Relaxed structures: CdAl2SnO6

Biaxial strain was applied to CdAl2SnO6 in the (0001) plane. Positive strain is tensile. Indices refer to the conventional cell of the ordered crystal (P-3m1). The atoms and the rest of the lattice relaxed, so that the only stress is the imposed one.

CdAl2SnO6 (P-3m1), relaxed in r2SCAN+D3(BJ) (VASP):
{"group": "P-3m1", "cell": {"a": 3.155, "c": 13.372}, "sites": [["Al", "2d", "1/3", "2/3", 0.7277], ["Cd", "1b", 0, 0, 0.5], ["O", "2c", 0, 0, 0.2361], ["O", "2d", "1/3", "2/3", 0.601], ["O", "2d", "1/3", "2/3", 0.9253], ["Sn", "1a", 0, 0, 0]]}

CdAl2SnO6 (P-3m1), relaxed in rev-vdW-DF2 (VASP):
{"group": "P-3m1", "cell": {"a": 3.192, "c": 13.338}, "sites": [["Al", "2d", "1/3", "2/3", 0.7293], ["Cd", "1b", 0, 0, 0.5], ["O", "2c", 0, 0, 0.2356], ["O", "2d", "1/3", "2/3", 0.6007], ["O", "2d", "1/3", "2/3", 0.9238], ["Sn", "1a", 0, 0, 0]]}

CdAl2SnO6 (P-3m1), -2% biaxial strain in the (0001) plane, relaxed in r2SCAN+D3(BJ) (VASP):
{"group": "P-3m1", "cell": {"a": 3.093, "c": 13.891}, "sites": [["Al", "2d", "1/3", "2/3", 0.7214], ["Cd", "1b", 0, 0, 0.5], ["O", "2c", 0, 0, 0.2411], ["O", "2d", "1/3", "2/3", 0.5997], ["O", "2d", "1/3", "2/3", 0.9257], ["Sn", "1a", 0, 0, 0]]}

CdAl2SnO6 (P-3m1), -2% biaxial strain in the (0001) plane, relaxed in rev-vdW-DF2 (VASP):
{"group": "P-3m1", "cell": {"a": 3.128, "c": 13.942}, "sites": [["Al", "2d", "1/3", "2/3", 0.7216], ["Cd", "1b", 0, 0, 0.5], ["O", "2c", 0, 0, 0.2415], ["O", "2d", "1/3", "2/3", 0.599], ["O", "2d", "1/3", "2/3", 0.9248], ["Sn", "1a", 0, 0, 0]]}

CdAl2SnO6 (P-3m1), -1% biaxial strain in the (0001) plane, relaxed in r2SCAN+D3(BJ) (VASP):
{"group": "P-3m1", "cell": {"a": 3.124, "c": 13.671}, "sites": [["Al", "2d", "1/3", "2/3", 0.7238], ["Cd", "1b", 0, 0, 0.5], ["O", "2c", 0, 0, 0.2394], ["O", "2d", "1/3", "2/3", 0.5999], ["O", "2d", "1/3", "2/3", 0.9256], ["Sn", "1a", 0, 0, 0]]}

CdAl2SnO6 (P-3m1), -1% biaxial strain in the (0001) plane, relaxed in rev-vdW-DF2 (VASP):
{"group": "P-3m1", "cell": {"a": 3.16, "c": 13.672}, "sites": [["Al", "2d", "1/3", "2/3", 0.7248], ["Cd", "1b", 0, 0, 0.5], ["O", "2c", 0, 0, 0.239], ["O", "2d", "1/3", "2/3", 0.5996], ["O", "2d", "1/3", "2/3", 0.9245], ["Sn", "1a", 0, 0, 0]]}

CdAl2SnO6 (P-3m1), +1% biaxial strain in the (0001) plane, relaxed in r2SCAN+D3(BJ) (VASP):
{"group": "P-3m1", "cell": {"a": 3.187, "c": 12.991}, "sites": [["Al", "2d", "1/3", "2/3", 0.7331], ["Cd", "1b", 0, 0, 0.5], ["O", "2c", 0, 0, 0.2314], ["O", "2d", "1/3", "2/3", 0.6025], ["O", "2d", "1/3", "2/3", 0.9248], ["Sn", "1a", 0, 0, 0]]}

CdAl2SnO6 (P-3m1), +1% biaxial strain in the (0001) plane, relaxed in rev-vdW-DF2 (VASP):
{"group": "P-3m1", "cell": {"a": 3.224, "c": 12.958}, "sites": [["Al", "2d", "1/3", "2/3", 0.7348], ["Cd", "1b", 0, 0, 0.5], ["O", "2c", 0, 0, 0.2314], ["O", "2d", "1/3", "2/3", 0.6021], ["O", "2d", "1/3", "2/3", 0.923], ["Sn", "1a", 0, 0, 0]]}

CdAl2SnO6 (P-3m1), +2% biaxial strain in the (0001) plane, relaxed in r2SCAN+D3(BJ) (VASP) (doubtful):
{"group": "P-3m1", "cell": {"a": 3.219, "c": 12.54}, "sites": [["Al", "2d", "1/3", "2/3", 0.7402], ["Cd", "1b", 0, 0, 0.5], ["O", "2c", 0, 0, 0.2252], ["O", "2d", "1/3", "2/3", 0.6049], ["O", "2d", "1/3", "2/3", 0.9242], ["Sn", "1a", 0, 0, 0]]}

CdAl2SnO6 (P-3m1), +2% biaxial strain in the (0001) plane, relaxed in rev-vdW-DF2 (VASP):
{"group": "P-3m1", "cell": {"a": 3.256, "c": 12.577}, "sites": [["Al", "2d", "1/3", "2/3", 0.7406], ["Cd", "1b", 0, 0, 0.5], ["O", "2c", 0, 0, 0.2266], ["O", "2d", "1/3", "2/3", 0.6038], ["O", "2d", "1/3", "2/3", 0.9226], ["Sn", "1a", 0, 0, 0]]}

CdAl2SnO6 (P-3m1), +2% biaxial strain in the (0001) plane, other dimensions held, relaxed in r2SCAN+D3(BJ) (VASP):
{"group": "P-3m1", "cell": {"a": 3.219, "c": 13.355}, "sites": [["Al", "2d", "1/3", "2/3", 0.7269], ["Cd", "1b", 0, 0, 0.5], ["O", "2c", 0, 0, 0.2378], ["O", "2d", "1/3", "2/3", 0.5995], ["O", "2d", "1/3", "2/3", 0.9269], ["Sn", "1a", 0, 0, 0]]}

CdAl2SnO6 (P-3m1), +2% biaxial strain in the (0001) plane, other dimensions held, relaxed in rev-vdW-DF2 (VASP):
{"group": "P-3m1", "cell": {"a": 3.256, "c": 13.355}, "sites": [["Al", "2d", "1/3", "2/3", 0.7284], ["Cd", "1b", 0, 0, 0.5], ["O", "2c", 0, 0, 0.2378], ["O", "2d", "1/3", "2/3", 0.5992], ["O", "2d", "1/3", "2/3", 0.9253], ["Sn", "1a", 0, 0, 0]]}
